RbCsAu6S4 (Cm)

RbCsAu6S4 was built from RbKAu6S4 (Cm; itself made from KCu3S2 by substitution) by replacing K by Cs.

Method
Structure relaxed by PBE in the program VASP. Also run on that structure: the hybrid HSE06@PBE (GPAW) and rSCAN (Quantum ESPRESSO).

Computing times, on virtual CPUs of a shared server
Method | k-points | One run
PBE (VASP) | 6×6×3 | not given
rSCAN (Quantum ESPRESSO) | 6×6×3 | 4.4 min on 16 CPUs
HSE06@PBE (GPAW) | 3×3×2 | not given
One run is the wall time to compute the 12-atom cell from scratch, at fixed geometry with those k-points, plus any analysis of its bands, orbitals and charges, which differs between methods.

A machine-learned potential finds that this structure, once disturbed, distorts and gains at least 15 meV per atom. The formation energy's elemental references include the S8 molecule.

Structure
data_RbCsAu6S4
_symmetry_space_group_name_H-M 'Cm'
_symmetry_Int_Tables_number 8
_cell_length_a 21.205
_cell_length_b 4.459
_cell_length_c 8.491
_cell_angle_alpha 90
_cell_angle_beta 113.6
_cell_angle_gamma 90
loop_
_atom_site_label
_atom_site_fract_x
_atom_site_fract_y
_atom_site_fract_z
S1 0.4601 0 0.6864
S2 0.2543 0 0.7589
S3 0.7411 0 0.2275
S4 0.5415 0 0.3283
Cs1 0.8791 0 0.0931
Rb1 0.1259 0 0.9072
Au1 0.3541 0 0.705
Au2 0.9547 0 0.6002
Au3 0.6426 0 0.2857
Au4 0.2684 0 0.3184
Au5 0.726 0 0.6712
Au6 0.0521 0 0.4181

Properties
Band gap (eV): PBE gives 1.44, HSE06@PBE gives 2.28, rSCAN gives 1.66
Formation energy (eV/atom): PBE gives −0.350
Volume per atom (Å³): PBE gives 30.66
Harmonic-mean electron mass (m_e): PBE gives 0.365

In PBE the gap is indirect; the valence edge is mainly Au d, S p and Au s. The machine-learned potential PET-MAD-S 1.6+D3(BJ) has no result, as it relaxes the parent to another structure.